Tetragonal Ta2Ir from first principles

This crystal was derived from Zr2Ir (I4/mmm) by replacing Zr by Ta.

The geometry is from r2SCAN (500 eV cutoff) under symmetry constraints. Values from the hybrid HSE06 follow a separate relaxation.

Computing times, on virtual CPUs of a shared AMD EPYC server
Method | k-points | One run
r2SCAN | 11×11×11 | 27 s on 1 CPU
r2SCAN+D3(BJ)+SOC | 11×11×11 | 42 s on 1 CPU
HSE06 | 9×9×9 | 22 s on 4 CPUs
One run is the wall time to compute the 3-atom cell from scratch, at fixed geometry with those k-points, plus any analysis of its bands, orbitals and charges, which differs between methods.

A machine-learned potential finds that this structure, once disturbed, distorts and gains at least 20 meV per atom. The plasma energy is the unscreened one, from the bands' slopes on the Fermi surface, which was sampled on a fine grid of its own, and not on the k-mesh. It is not the plasmon's energy, which is shifted by transitions between bands. Among metals that have been measured, Drude fits to optical data mostly come within 10% of such values for simple and noble metals. They are up to about 40% lower for transition metals and their compounds, and lower still for strongly correlated ones. The mean over directions is a root mean square. Spin-orbit coupling can matter with Ir and Ta: in tests on metals with 5d elements, it lowered the plasma energy by 5% typically and 17% at most. The product ρλ of resistivity and mean free path follows from the Fermi surface alone, which was sampled on a fine grid of its own, and not on the k-mesh. It assumes one mean free path λ for all electrons, and gives neither ρ nor λ by itself. The smaller it is, the less resistivity a thin film's or wire's surfaces add. As a guide to real films it is rough: among metals that have been measured, fits to resistivity against thickness match it for some, and are larger for most, at times tenfold. The mean over directions is a harmonic one. Spin-orbit coupling can matter with Ir and Ta: in tests on W and Pt, it raised ρλ by 10 to 25%. HSE06 tends to make a metal's bands too wide and its moments too large, so a GGA is often nearer to measurement.

Tetragonal, I4/mmm (No. 139), with a = 3.265 Å, c = 9.432 Å
Ta 4e (0, 0, 0.337)
Ir 2a (0, 0, 0)

At 0 K, r2SCAN finds no imaginary vibration at the zone centre, though PBEsol in a DFT program finds it unstable against strain.

Property | r2SCAN | HSE06
Formation energy (eV/atom) | −0.364 | −0.413
Volume per atom (Å³) | 16.76 | 16.72
Drude plasma energy (mean over directions), in eV | 6.87 | n/a
Resistivity times mean free path, ρλ (mean over directions), in 10⁻¹⁶ Ω m² | 6.9 | n/a

It has no band gap in r2SCAN, and the states at the Fermi level are mainly Ta d and Ir d. It has none in HSE06 either.